Computed properties of TaWGe (P4/nmm)

TaWGe was derived from TaVGe (P4/nmm) by replacing V by W.

Method
The DFT code relaxed the cell in r2SCAN, with the DFT code's soft PAW datasets, plane waves to 500 eV, Gaussian smearing of 0.1 eV. A copy was also relaxed with the hybrid HSE06.

Computing times, on virtual CPUs of a shared AMD EPYC server
Method | k-points | One run
r2SCAN | 10×10×5 | 39 s on 1 CPU
r2SCAN+SOC | 10×10×5 | 2.9 min on 1 CPU
HSE06 | 8×8×4 | 41 s on 4 CPUs
One run is the wall time to compute the 6-atom cell from scratch, at fixed geometry with those k-points, plus any analysis of its bands, orbitals and charges, which differs between methods.

A machine-learned potential finds that this structure, once disturbed, distorts and gains at least 20 meV per atom. The plasma energy is the unscreened one, from the bands' slopes on the Fermi surface, which was sampled on a fine grid of its own, and not on the k-mesh. It is not the plasmon's energy, which is shifted by transitions between bands. Among metals that have been measured, Drude fits to optical data mostly come within 10% of such values for simple and noble metals. They are up to about 40% lower for transition metals and their compounds, and lower still for strongly correlated ones. The mean over directions is a root mean square, and can be far from the value in any one direction: here the values in the basal plane and along c differ by a factor of up to 1.7. Spin-orbit coupling can matter with Ta and W: in tests on metals with 5d elements, it lowered the plasma energy by 5% typically and 17% at most. The product ρλ of resistivity and mean free path follows from the Fermi surface alone, which was sampled on a fine grid of its own, and not on the k-mesh. It assumes one mean free path λ for all electrons, and gives neither ρ nor λ by itself. The smaller it is, the less resistivity a thin film's or wire's surfaces add. As a guide to real films it is rough: among metals that have been measured, fits to resistivity against thickness match it for some, and are larger for most, at times tenfold. The mean over directions is a harmonic one, and can be far from the value in any one direction: here the values in the basal plane and along c differ by a factor of up to 2.2. Spin-orbit coupling can matter with Ta and W: in tests on W and Pt, it raised ρλ by 10 to 25%. HSE06 tends to make a metal's bands too wide and its moments too large, so a GGA is often nearer to measurement.

Properties
Formation energy (eV/atom): r2SCAN gives −0.039, HSE06 gives −0.077
Volume per atom (Å³): r2SCAN gives 16.36, HSE06 gives 16.30
Drude plasma energy (mean over directions), in eV: r2SCAN gives 4.29
Resistivity times mean free path, ρλ (mean over directions), in 10⁻¹⁶ Ω m²: r2SCAN gives 12.1

It has no band gap in r2SCAN, and the states at the Fermi level are mainly Ta d and W d. It has none in HSE06 either.

Stability
At 0 K, PBEsol in a DFT program finds it unstable against strain, though HSE06 finds no imaginary vibration at the zone centre.

Structure
The crystal is tetragonal (P4/nmm). Its primitive cell in POSCAR format:
TaWGe
1.0
3.7495 0 0
0 3.7495 0
0 0 6.981
W Ge Ta
2 2 2
Direct
0 0 0
0.5 0.5 0
0.5 0 0.7197
0 0.5 0.2803
0.5 0 0.3433
0 0.5 0.6567